Relaxed structures: Mg2Au2Ag

Films of Mg2Au2Ag were cut with (100) or (101) faces. Each has the bulk's composition, and bare surfaces. Indices refer to the conventional cell of the ordered crystal (P4/mbm). The in-plane lattice was held at the bulk's, and all atoms relaxed.

The (100) surface of Mg2Au2Ag (P4/mbm), 11.2 Å film, relaxed in r2SCAN:
15
Lattice="7.5172 0 0 0 3.2584 0 0 0 22.909" pbc="T T F"
Mg 5.123 0 6.657
Au 2.725 1.629 6.686
Ag 7.511 1.629 7.724
Au 4.781 1.629 8.78
Mg 2.506 0 8.873
Mg 6.354 0 10.208
Au 1.062 1.629 10.456
Ag 3.759 1.629 11.454
Au 6.455 1.629 12.453
Mg 1.163 0 12.701
Mg 5.012 0 14.036
Au 2.737 1.629 14.129
Ag 0.006 1.629 15.185
Au 4.792 1.629 16.223
Mg 2.394 0 16.252

The (100) surface of Mg2Au2Ag (P4/mbm), 11.2 Å film, relaxed in PBEsol:
15
Lattice="7.465 0 0 0 3.2448 0 0 0 22.909" pbc="T T F"
Mg 5.106 0 6.673
Au 2.69 1.622 6.708
Ag 7.456 1.622 7.785
Au 4.711 1.622 8.782
Mg 2.449 0 8.883
Mg 6.304 0 10.178
Au 1.058 1.622 10.494
Ag 3.732 1.622 11.454
Au 6.407 1.622 12.415
Mg 1.161 0 12.731
Mg 5.016 0 14.026
Au 2.754 1.622 14.127
Ag 0.009 1.622 15.124
Mg 2.359 0 16.236
Au 4.775 1.622 16.201

The (101) surface of Mg2Au2Ag (P4/mbm), 11.9 Å film, relaxed in r2SCAN:
40
Lattice="7.5172 0 0 0 8.193 0 0 0 24.3897" pbc="T T F"
Mg 4.946 5.705 6.747
Au 1.147 2.007 6.845
Ag 3.761 2.853 7.322
Au 6.5 3.687 7.259
Mg 2.797 8.168 7.449
Mg 6.114 1.103 7.959
Au 2.624 5.417 8.057
Ag 7.46 6.212 8.419
Au 4.797 7.175 8.943
Mg 1.021 3.489 9.087
Au 0.993 0.606 9.325
Mg 5.005 4.327 9.457
Ag 3.77 1.474 10.027
Mg 2.335 6.736 10.461
Au 6.493 2.334 10.558
Mg 6.567 7.8 10.925
Au 2.751 3.99 11.091
Ag 7.509 4.897 11.552
Au 4.757 6 11.602
Mg 1.342 1.728 11.816
Mg 5.1 3.401 12.573
Ag 3.75 0.232 12.838
Au 0.999 7.322 12.788
Au 6.51 1.139 13.298
Mg 2.809 5.521 13.465
Au 2.734 2.795 13.832
Mg 6.094 6.586 13.928
Ag 0.011 3.655 14.362
Mg 1.246 0.802 14.932
Au 4.751 4.523 15.064
Mg 4.779 1.64 15.303
Au 1.039 6.147 15.447
Ag 3.702 7.11 15.97
Au 6.383 7.905 16.333
Mg 2.355 4.026 16.431
Mg 6.556 5.154 16.94
Au 2.742 1.442 17.131
Ag 0.002 2.275 17.067
Au 4.906 3.122 17.545
Mg 1.187 7.617 17.643

The (101) surface of Mg2Au2Ag (P4/mbm), 11.9 Å film, relaxed in PBEsol:
40
Lattice="7.465 0 0 0 8.1397 0 0 0 24.3897" pbc="T T F"
Mg 4.94 5.691 6.747
Au 1.162 2.081 6.872
Au 6.468 3.686 7.331
Mg 2.797 0.042 7.42
Ag 3.753 2.878 7.364
Mg 6.075 1.091 7.945
Au 2.579 5.434 7.992
Ag 7.387 6.197 8.456
Au 4.724 7.136 8.961
Mg 1.061 3.51 9.131
Au 0.997 0.629 9.304
Mg 4.93 4.323 9.481
Ag 3.74 1.482 10.039
Mg 2.295 6.681 10.446
Au 6.452 2.327 10.53
Mg 6.525 7.738 10.888
Au 2.73 3.967 11.168
Ag 7.446 4.861 11.567
Au 4.707 5.976 11.616
Mg 1.347 1.711 11.815
Mg 5.079 3.384 12.575
Ag 3.714 0.235 12.823
Au 0.975 7.259 12.774
Au 6.462 1.128 13.222
Mg 2.792 5.497 13.502
Au 2.72 2.769 13.86
Mg 6.027 6.554 13.944
Ag 0.007 3.613 14.351
Mg 1.198 0.773 14.909
Au 4.73 4.467 15.086
Mg 4.793 1.586 15.259
Au 0.992 6.099 15.428
Ag 3.654 7.038 15.934
Mg 2.342 4.004 16.445
Au 6.311 7.801 16.398
Ag 0.02 2.217 17.026
Mg 6.529 5.054 16.97
Au 2.736 1.409 17.059
Au 4.895 3.015 17.518
Mg 1.207 7.544 17.642
